Crystal record: YSbO4 (I41/amd)

YSbO4 was built from YAsO4 (I41/amd) by replacing As by Sb.

We optimised the atoms and lattice with plane-wave r2SCAN in VASP, keeping the symmetry. We then ran the hybrid HSE06@PBE (GPAW) on the result. For comparison we relaxed it with PBEsol (VASP) and the machine-learned potential MACE-MPA-0.

Computing times, on virtual CPUs of a shared Intel Xeon server
Method | k-points | One run
r2SCAN (VASP) | 5×5×5 | not given
r2SCAN (GPAW) | 5×5×5 | 21 min on 8 CPUs
PBEsol (VASP) | 5×5×5 | not given
SCAN (VASP) | 5×5×5 | not given
HSE06@PBE (GPAW) | 3×3×3 | 3.3 min on 4 CPUs
MACE-MPA-0 | n/a | under 1 s on 1 CPU
One run is the wall time to compute the 12-atom cell from scratch, at fixed geometry with those k-points, plus any analysis of its bands, orbitals and charges, which differs between methods.

The crystal is tetragonal, I41/amd (No. 141, origin choice 1), with a = 7.227 Å, c = 6.754 Å. Its sites are O 16h (0.312, 0, 0.059); Sb 4b (0, 0, 1/2); Y 4a (0, 0, 0). Y has 8 O at 2.29 to 2.49 Å; Sb has 4 O at 1.88 Å.

Property | Method and value
Band gap (eV) | r2SCAN gives 3.09, HSE06@PBE gives 4.28, PBEsol gives 2.32
Formation energy (eV/atom) | r2SCAN gives −2.502, PBEsol gives −2.322, MACE-MPA-0 gives −2.400
Volume per atom (Å³) | r2SCAN gives 14.70, PBEsol gives 14.59, MACE-MPA-0 gives 15.17
Bulk modulus (GPa) | PBEsol gives 131, MACE-MPA-0 gives 117
Harmonic-mean electron mass (m_e) | r2SCAN gives 0.430, PBEsol gives 0.384
Harmonic-mean hole mass (m_e) | r2SCAN gives 1.80
Shear modulus (GPa) | PBEsol gives 45, MACE-MPA-0 gives 47
Debye temperature from elasticity (K) | PBEsol gives 403, MACE-MPA-0 gives 411
Highest TO phonon at Γ (cm⁻¹) | PBEsol gives 806, MACE-MPA-0 gives 768

In r2SCAN the gap is indirect; the valence edge is mainly O p; the conduction edge is mainly O p and Sb s.

At 0 K, PBEsol finds no imaginary vibration at the zone centre.